Relaxed structures: Ta3Al2C

In Ta3Al2C, one Ta atom in 12 was replaced by Sc or Mo. All runs used one cell of 24 atoms, in which the atoms and the lattice relaxed.

Ta3Al2C (P4132), relaxed in MS-B86bl (VASP):
{"group": "P4_132", "cell": {"a": 7.058}, "sites": [["Al", "8c", 0.0694, 0.0694, 0.0694], ["C", "4a", 0.125, 0.625, 0.875], ["Ta", "12d", 0.045, 0.875, 0.705]]}

Sc substituting for Ta in Ta3Al2C (P4132), 1 in 12, relaxed in r2SCAN (our DFT code):
24
Lattice="7.0866 0.0165 -0.0165 0.0165 7.0792 -0.0154 -0.0165 -0.0154 7.0792" pbc="T T T"
Ta 6.205 5.003 0.279
Al 0.504 0.496 0.472
Ta 1.48 3.24 0.872
C 4.442 6.204 0.862
Al 5.809 2.281 1.242
Ta 3.247 0.906 1.431
Ta 3.876 4.442 2.064
Al 1.276 5.782 2.251
C 2.687 2.663 2.635
Ta 5.619 6.757 2.643
Al 6.595 4.053 3.024
Sc 0.882 1.451 3.22
Ta 4.425 2.085 3.838
Al 3.058 6.569 4.018
C 6.164 0.882 4.416
Ta 2.092 3.867 4.407
Al 4.819 4.808 4.795
Ta 0.3 6.182 4.994
Ta 6.758 2.654 5.62
Al 2.255 1.271 5.806
Ta 4.974 0.311 6.195
C 0.882 4.412 6.182
Al 4.032 3.042 6.561
Ta 2.662 5.605 6.74

Sc substituting for Ta in Ta3Al2C (P4132), 1 in 12, relaxed in PBEsol (our DFT code):
24
Lattice="7.0543 0.0167 -0.0167 0.0167 7.0491 -0.014 -0.0167 -0.014 7.0491" pbc="T T T"
Ta 6.179 4.981 0.279
Al 0.494 0.488 0.468
Ta 1.472 3.228 0.872
C 4.421 6.175 0.857
Al 5.775 2.265 1.246
Ta 3.231 0.9 1.427
Ta 3.858 4.424 2.055
Al 1.278 5.755 2.236
C 2.672 2.652 2.626
Ta 5.595 6.731 2.631
Al 6.573 4.028 3.018
Sc 0.878 1.443 3.205
Ta 4.405 2.077 3.821
Al 3.051 6.55 3.996
C 6.138 0.881 4.397
Ta 2.082 3.85 4.389
Al 4.803 4.794 4.78
Ta 0.3 6.16 4.975
Ta 6.727 2.644 5.595
Al 2.237 1.273 5.773
Ta 4.951 0.31 6.169
C 0.878 4.393 6.155
Al 4.007 3.035 6.539
Ta 2.647 5.584 6.712

Sc substituting for Ta in Ta3Al2C (P4132), 1 in 12, relaxed in MS-B86bl (VASP):
24
Lattice="7.0878 0.0206 -0.0206 0.0206 7.084 -0.017 -0.0206 -0.017 7.084" pbc="T T T"
Ta 6.21 5.009 0.272
Al 0.496 0.488 0.466
Ta 1.485 3.25 0.872
C 4.445 6.207 0.856
Al 5.804 2.28 1.247
Ta 3.252 0.907 1.431
Ta 3.878 4.45 2.059
Al 1.286 5.78 2.241
C 2.691 2.669 2.634
Ta 5.618 6.766 2.64
Al 6.603 4.052 3.029
Sc 0.881 1.445 3.215
Ta 4.425 2.086 3.835
Al 3.066 6.582 4.012
C 6.159 0.885 4.419
Ta 2.091 3.869 4.41
Al 4.825 4.819 4.801
Ta 0.297 6.186 5.003
Ta 6.758 2.66 5.619
Al 2.246 1.279 5.801
Ta 4.972 0.309 6.2
C 0.881 4.413 6.183
Al 4.024 3.052 6.568
Ta 2.66 5.607 6.742

Sc substituting for Ta in Ta3Al2C (P4132), 1 in 12, relaxed in r2SCAN+SOC (our DFT code):
24
Lattice="7.0816 0.0167 -0.0167 0.0166 7.0755 -0.0154 -0.0166 -0.0154 7.0755" pbc="T T T"
Ta 6.2 5 0.279
Al 0.503 0.496 0.472
Ta 1.477 3.239 0.872
C 4.438 6.201 0.862
Al 5.805 2.279 1.242
Ta 3.245 0.906 1.43
Ta 3.874 4.44 2.062
Al 1.276 5.779 2.249
C 2.685 2.662 2.633
Ta 5.616 6.753 2.642
Al 6.59 4.05 3.023
Sc 0.881 1.45 3.218
Ta 4.422 2.085 3.837
Al 3.055 6.566 4.016
C 6.158 0.881 4.414
Ta 2.09 3.865 4.403
Al 4.815 4.805 4.792
Ta 0.301 6.179 4.993
Ta 6.753 2.652 5.616
Al 2.254 1.271 5.802
Ta 4.97 0.31 6.192
C 0.881 4.41 6.178
Al 4.029 3.04 6.557
Ta 2.66 5.602 6.737

Sc substituting for Ta in Ta3Al2C (P4132), 1 in 12, relaxed in HSE06 (VASP):
24
Lattice="7.0675 0.0181 -0.0181 0.0181 7.0655 -0.0121 -0.0181 -0.0121 7.0655" pbc="T T T"
Ta 6.188 4.996 0.279
Al 0.505 0.496 0.474
Ta 1.478 3.235 0.872
C 4.431 6.192 0.861
Al 5.794 2.276 1.239
Ta 3.239 0.904 1.427
Ta 3.861 4.442 2.061
Al 1.271 5.774 2.249
C 2.682 2.663 2.628
Ta 5.604 6.746 2.638
Al 6.575 4.046 3.018
Sc 0.879 1.45 3.215
Ta 4.413 2.085 3.832
Al 3.049 6.557 4.01
C 6.144 0.881 4.41
Ta 2.085 3.856 4.402
Al 4.804 4.799 4.789
Ta 0.297 6.172 4.988
Ta 6.74 2.656 5.603
Al 2.25 1.271 5.793
Ta 4.964 0.314 6.188
C 0.879 4.408 6.173
Al 4.021 3.042 6.546
Ta 2.655 5.598 6.731

Mo substituting for Ta in Ta3Al2C (P4132), 1 in 12, relaxed in r2SCAN (our DFT code):
24
Lattice="7.0532 -0.0029 0.0029 -0.0029 7.0351 0.0086 0.0029 0.0086 7.0351" pbc="T T T"
Ta 6.171 4.952 0.337
Al 0.495 0.502 0.504
Ta 1.444 3.189 0.887
C 4.406 6.157 0.891
Al 5.784 2.255 1.27
Ta 3.202 0.876 1.46
Ta 3.841 4.397 2.084
Al 1.267 5.782 2.267
Ta 5.613 6.735 2.645
C 2.633 2.622 2.65
Al 6.562 4.008 3.027
Mo 0.882 1.43 3.188
Ta 4.409 2.091 3.851
Al 3.031 6.545 4.024
C 6.185 0.89 4.382
Ta 2.085 3.832 4.401
Al 4.797 4.786 4.783
Ta 0.318 6.165 4.955
Ta 6.733 2.641 5.592
Al 2.256 1.266 5.768
Ta 4.977 0.323 6.157
C 0.882 4.411 6.169
Al 4.021 3.023 6.546
Ta 2.644 5.612 6.721

Mo substituting for Ta in Ta3Al2C (P4132), 1 in 12, relaxed in PBEsol (our DFT code):
24
Lattice="7.0233 -0.004 0.004 -0.004 7.0065 0.0097 0.004 0.0097 7.0065" pbc="T T T"
Ta 6.144 4.932 0.338
Al 0.489 0.494 0.498
Ta 1.436 3.176 0.884
C 4.387 6.132 0.889
Al 5.755 2.239 1.272
Ta 3.188 0.873 1.454
Ta 3.823 4.376 2.077
Al 1.265 5.754 2.254
C 2.619 2.61 2.642
Ta 5.589 6.706 2.637
Al 6.54 3.983 3.021
Mo 0.879 1.427 3.177
Ta 4.391 2.082 3.836
Al 3.022 6.525 4.003
C 6.162 0.888 4.364
Ta 2.075 3.817 4.385
Al 4.782 4.772 4.77
Ta 0.318 6.141 4.935
Ta 6.706 2.631 5.571
Al 2.241 1.267 5.737
Ta 4.958 0.323 6.131
C 0.879 4.394 6.144
Al 3.999 3.016 6.527
Ta 2.633 5.59 6.695

Mo substituting for Ta in Ta3Al2C (P4132), 1 in 12, relaxed in MS-B86bl (VASP):
24
Lattice="7.0523 -0.0033 0.0033 -0.0033 7.0355 0.0092 0.0033 0.0092 7.0355" pbc="T T T"
Ta 6.17 4.953 0.338
Al 0.491 0.495 0.498
Ta 1.444 3.19 0.887
C 4.405 6.157 0.891
Al 5.778 2.248 1.277
Ta 3.202 0.877 1.461
Ta 3.839 4.398 2.083
Al 1.271 5.776 2.262
Ta 5.612 6.736 2.647
C 2.633 2.623 2.651
Al 6.568 4 3.034
Mo 0.882 1.432 3.19
Ta 4.409 2.09 3.851
Al 3.036 6.552 4.018
C 6.184 0.89 4.383
Ta 2.084 3.832 4.402
Al 4.803 4.793 4.79
Ta 0.317 6.165 4.957
Ta 6.733 2.641 5.593
Al 2.249 1.274 5.761
Ta 4.978 0.323 6.158
C 0.882 4.412 6.169
Al 4.014 3.03 6.553
Ta 2.643 5.613 6.723

Mo substituting for Ta in Ta3Al2C (P4132), 1 in 12, relaxed in r2SCAN+SOC (our DFT code):
24
Lattice="7.0494 -0.0026 0.0026 -0.0026 7.0307 0.0079 0.0026 0.0079 7.0307" pbc="T T T"
Ta 6.169 4.949 0.337
Al 0.495 0.501 0.503
Ta 1.444 3.187 0.887
C 4.404 6.152 0.888
Al 5.782 2.253 1.27
Ta 3.2 0.875 1.459
Ta 3.839 4.395 2.082
Al 1.266 5.778 2.265
C 2.633 2.62 2.647
Ta 5.61 6.731 2.642
Al 6.559 4.005 3.025
Mo 0.882 1.429 3.186
Ta 4.407 2.089 3.848
Al 3.029 6.541 4.02
C 6.18 0.888 4.379
Ta 2.084 3.829 4.398
Al 4.794 4.783 4.78
Ta 0.317 6.161 4.952
Ta 6.729 2.639 5.588
Al 2.254 1.266 5.764
Ta 4.974 0.323 6.154
C 0.882 4.408 6.164
Al 4.019 3.021 6.542
Ta 2.642 5.608 6.716

Mo substituting for Ta in Ta3Al2C (P4132), 1 in 12, relaxed in HSE06 (our DFT code):
24
Lattice="7.0431 -0.0044 0.0044 -0.0044 7.0249 0.0083 0.0044 0.0083 7.0249" pbc="T T T"
Ta 6.167 4.948 0.335
Al 0.495 0.502 0.505
Ta 1.445 3.188 0.886
C 4.399 6.145 0.888
Al 5.777 2.251 1.27
Ta 3.202 0.874 1.463
Ta 3.833 4.392 2.082
Al 1.264 5.775 2.266
C 2.629 2.616 2.645
Ta 5.6 6.728 2.642
Al 6.554 3.996 3.025
Mo 0.881 1.43 3.185
Ta 4.403 2.081 3.841
Al 3.025 6.535 4.019
C 6.177 0.886 4.376
Ta 2.079 3.821 4.392
Al 4.791 4.779 4.778
Ta 0.314 6.156 4.951
Ta 6.727 2.633 5.581
Al 2.252 1.265 5.756
Ta 4.973 0.323 6.152
C 0.881 4.402 6.157
Al 4.015 3.018 6.538
Ta 2.635 5.6 6.716
